Relaxed structures: BaSr3O4

In BaSr3O4, one Ba atom in 4 was replaced by Y or Pb. All runs used one cell of 32 atoms, in which the atoms and the lattice relaxed.

BaSr3O4 (Cmmm), relaxed in r2SCAN (our DFT code):
{"group": "Cmmm", "cell": {"a": 7.45, "b": 10.522, "c": 3.715}, "sites": [["Ba", "2a", 0, 0, 0], ["O", "4h", 0.239, 0.5, 0.5], ["O", "4i", 0, 0.255, 0], ["Sr", "2b", 0, 0.5, 0], ["Sr", "4f", 0.25, 0.25, 0.5]]}

BaSr3O4 (Cmmm), relaxed in PBEsol (our DFT code):
{"group": "Cmmm", "cell": {"a": 7.391, "b": 10.439, "c": 3.686}, "sites": [["Ba", "2a", 0, 0, 0], ["O", "4h", 0.2394, 0.5, 0.5], ["O", "4i", 0, 0.2548, 0], ["Sr", "2b", 0, 0.5, 0], ["Sr", "4f", 0.25, 0.25, 0.5]]}

BaSr3O4 (Cmmm), relaxed in BEEF-vdW (VASP):
{"group": "Cmmm", "cell": {"a": 7.541, "b": 10.654, "c": 3.764}, "sites": [["Ba", "2a", 0, 0, 0], ["O", "4h", 0.2401, 0.5, 0.5], ["O", "4i", 0, 0.2545, 0], ["Sr", "2b", 0, 0.5, 0], ["Sr", "4f", 0.25, 0.25, 0.5]]}

BaSr3O4 (Cmmm), relaxed in r2SCAN+SOC (our DFT code):
{"group": "Cmmm", "cell": {"a": 7.45, "b": 10.521, "c": 3.715}, "sites": [["Ba", "2a", 0, 0, 0], ["O", "4h", 0.239, 0.5, 0.5], ["O", "4i", 0, 0.255, 0], ["Sr", "2b", 0, 0.5, 0], ["Sr", "4f", 0.25, 0.25, 0.5]]}

Y substituting for Ba in BaSr3O4 (Cmmm), 1 in 4, relaxed in r2SCAN (our DFT code):
{"group": "Immm", "cell": {"a": 7.357, "b": 10.414, "c": 14.748}, "sites": [["Ba", "2c", 0, 0, 0.5], ["Ba", "4i", 0, 0, 0.2512], ["O", "4g", 0, 0.2289, 0], ["O", "4h", 0, 0.2565, 0.5], ["O", "8l", 0, 0.259, 0.2526], ["O", "8m", 0.2309, 0.5, 0.1252], ["O", "8m", 0.2315, 0, 0.1108], ["Sr", "2b", 0, 0.5, 0.5], ["Sr", "2d", 0, 0.5, 0], ["Sr", "4j", 0, 0.5, 0.2486], ["Sr", "16o", 0.248, 0.2474, 0.124], ["Y", "2a", 0, 0, 0]]}

Y substituting for Ba in BaSr3O4 (Cmmm), 1 in 4, relaxed in PBEsol (our DFT code):
{"group": "Immm", "cell": {"a": 7.298, "b": 10.332, "c": 14.632}, "sites": [["Ba", "2c", 0, 0, 0.5], ["Ba", "4i", 0, 0, 0.2512], ["O", "4g", 0, 0.2292, 0], ["O", "4h", 0, 0.2562, 0.5], ["O", "8l", 0, 0.2586, 0.2527], ["O", "8m", 0.2314, 0.5, 0.1252], ["O", "8m", 0.2315, 0, 0.111], ["Sr", "2b", 0, 0.5, 0.5], ["Sr", "2d", 0, 0.5, 0], ["Sr", "4j", 0, 0.5, 0.2485], ["Sr", "16o", 0.2481, 0.2474, 0.1241], ["Y", "2a", 0, 0, 0]]}

Y substituting for Ba in BaSr3O4 (Cmmm), 1 in 4, relaxed in BEEF-vdW (VASP):
{"group": "Immm", "cell": {"a": 7.45, "b": 10.543, "c": 14.937}, "sites": [["Ba", "2c", 0, 0, 0.5], ["Ba", "4i", 0, 0, 0.2508], ["O", "4g", 0, 0.2285, 0], ["O", "4h", 0, 0.2561, 0.5], ["O", "8l", 0, 0.2586, 0.2527], ["O", "8m", 0.2308, 0, 0.1108], ["O", "8m", 0.2322, 0.5, 0.125], ["Sr", "2b", 0, 0.5, 0.5], ["Sr", "2d", 0, 0.5, 0], ["Sr", "4j", 0, 0.5, 0.2475], ["Sr", "16o", 0.2483, 0.2471, 0.1239], ["Y", "2a", 0, 0, 0]]}

Y substituting for Ba in BaSr3O4 (Cmmm), 1 in 4, relaxed in r2SCAN+SOC (our DFT code):
{"group": "Immm", "cell": {"a": 7.356, "b": 10.413, "c": 14.747}, "sites": [["Ba", "2c", 0, 0, 0.5], ["Ba", "4i", 0, 0, 0.2512], ["O", "4g", 0, 0.2288, 0], ["O", "4h", 0, 0.2565, 0.5], ["O", "8l", 0, 0.259, 0.2528], ["O", "8m", 0.2309, 0.5, 0.1252], ["O", "8m", 0.2315, 0, 0.1108], ["Sr", "2b", 0, 0.5, 0.5], ["Sr", "2d", 0, 0.5, 0], ["Sr", "4j", 0, 0.5, 0.2487], ["Sr", "16o", 0.248, 0.2475, 0.124], ["Y", "2a", 0, 0, 0]]}

Pb substituting for Ba in BaSr3O4 (Cmmm), 1 in 4, relaxed in r2SCAN (our DFT code):
{"group": "Immm", "cell": {"a": 7.418, "b": 10.48, "c": 14.798}, "sites": [["Ba", "2c", 0, 0, 0.5], ["Ba", "4i", 0, 0, 0.2493], ["O", "4g", 0, 0.2522, 0], ["O", "4h", 0, 0.2555, 0.5], ["O", "8l", 0, 0.2559, 0.2505], ["O", "8m", 0.2373, 0.5, 0.1249], ["O", "8m", 0.2418, 0.5, 0.3766], ["Pb", "2a", 0, 0, 0], ["Sr", "2b", 0, 0.5, 0.5], ["Sr", "2d", 0, 0.5, 0], ["Sr", "4j", 0, 0.5, 0.2488], ["Sr", "16o", 0.2484, 0.2473, 0.1241]]}

Pb substituting for Ba in BaSr3O4 (Cmmm), 1 in 4, relaxed in PBEsol (our DFT code):
{"group": "Immm", "cell": {"a": 7.36, "b": 10.399, "c": 14.684}, "sites": [["Ba", "2c", 0, 0, 0.5], ["Ba", "4i", 0, 0, 0.2492], ["O", "4g", 0, 0.2527, 0], ["O", "4h", 0, 0.2554, 0.5], ["O", "8l", 0, 0.2556, 0.2504], ["O", "8m", 0.2378, 0.5, 0.125], ["O", "8m", 0.2415, 0.5, 0.3762], ["Pb", "2a", 0, 0, 0], ["Sr", "2b", 0, 0.5, 0.5], ["Sr", "2d", 0, 0.5, 0], ["Sr", "4j", 0, 0.5, 0.2487], ["Sr", "16o", 0.2484, 0.2473, 0.1241]]}

Pb substituting for Ba in BaSr3O4 (Cmmm), 1 in 4, relaxed in BEEF-vdW (VASP):
{"group": "Immm", "cell": {"a": 7.513, "b": 10.616, "c": 14.997}, "sites": [["Ba", "2c", 0, 0, 0.5], ["Ba", "4i", 0, 0, 0.2493], ["O", "4g", 0, 0.2527, 0], ["O", "4h", 0, 0.2552, 0.5], ["O", "8l", 0, 0.2553, 0.2503], ["O", "8m", 0.2387, 0.5, 0.1249], ["O", "8m", 0.2417, 0.5, 0.376], ["Pb", "2a", 0, 0, 0], ["Sr", "2b", 0, 0.5, 0.5], ["Sr", "2d", 0, 0.5, 0], ["Sr", "4j", 0, 0.5, 0.2483], ["Sr", "16o", 0.2486, 0.2473, 0.1241]]}

Pb substituting for Ba in BaSr3O4 (Cmmm), 1 in 4, relaxed in r2SCAN+SOC (our DFT code):
{"group": "Immm", "cell": {"a": 7.418, "b": 10.479, "c": 14.796}, "sites": [["Ba", "2c", 0, 0, 0.5], ["Ba", "4i", 0, 0, 0.2492], ["O", "4g", 0, 0.2525, 0], ["O", "4h", 0, 0.2555, 0.5], ["O", "8l", 0, 0.2558, 0.2505], ["O", "8m", 0.2374, 0.5, 0.1249], ["O", "8m", 0.2414, 0.5, 0.3764], ["Pb", "2a", 0, 0, 0], ["Sr", "2b", 0, 0.5, 0.5], ["Sr", "2d", 0, 0.5, 0], ["Sr", "4j", 0, 0.5, 0.2487], ["Sr", "16o", 0.2484, 0.2472, 0.124]]}
